Relaxed structures: ZrTi3N4

One point defect at a time was put into ZrTi3N4: Ti vacancy; Zr-on-Ti antisite; Zr vacancy. The perfect cell has 32 atoms. Its lattice was held, and the atoms relaxed.

A neutral Ti vacancy in ZrTi3N4 (Pm-3m), 32-atom cell, relaxed in r2SCAN (VASP):
{"group": "I4/mmm", "cell": {"a": 8.699, "c": 8.699}, "sites": [["N", "4d", 0, 0.5, 0.25], ["N", "4e", 0, 0, 0.243], ["N", "8f", 0.25, 0.25, 0.25], ["N", "8i", 0, 0.2505, 0], ["N", "8j", 0, 0.2632, 0.5], ["Ti", "2a", 0, 0, 0], ["Ti", "4c", 0, 0.5, 0], ["Ti", "16n", 0, 0.2432, 0.2504], ["Zr", "8h", 0.2452, 0.2452, 0.5]]}

A neutral Zr-on-Ti antisite in ZrTi3N4 (Pm-3m), 32-atom cell, relaxed in r2SCAN (VASP):
{"group": "I4/mmm", "cell": {"a": 8.699, "c": 8.699}, "sites": [["N", "4d", 0, 0.5, 0.25], ["N", "4e", 0, 0, 0.2441], ["N", "8f", 0.25, 0.25, 0.25], ["N", "8i", 0, 0.2504, 0], ["N", "8j", 0, 0.2558, 0.5], ["Ti", "2a", 0, 0, 0], ["Ti", "4c", 0, 0.5, 0], ["Ti", "16n", 0, 0.2541, 0.247], ["Zr", "2b", 0, 0, 0.5], ["Zr", "8h", 0.2483, 0.2483, 0]]}

A neutral Zr vacancy in ZrTi3N4 (Pm-3m), 32-atom cell, relaxed in r2SCAN (VASP):
{"group": "Im-3m", "cell": {"a": 8.699}, "sites": [["N", "8c", 0.25, 0.25, 0.25], ["N", "12d", 0, 0.25, 0.5], ["N", "12e", 0, 0, 0.2481], ["Ti", "24h", 0, 0.2402, 0.2402], ["Zr", "6b", 0, 0, 0.5]]}
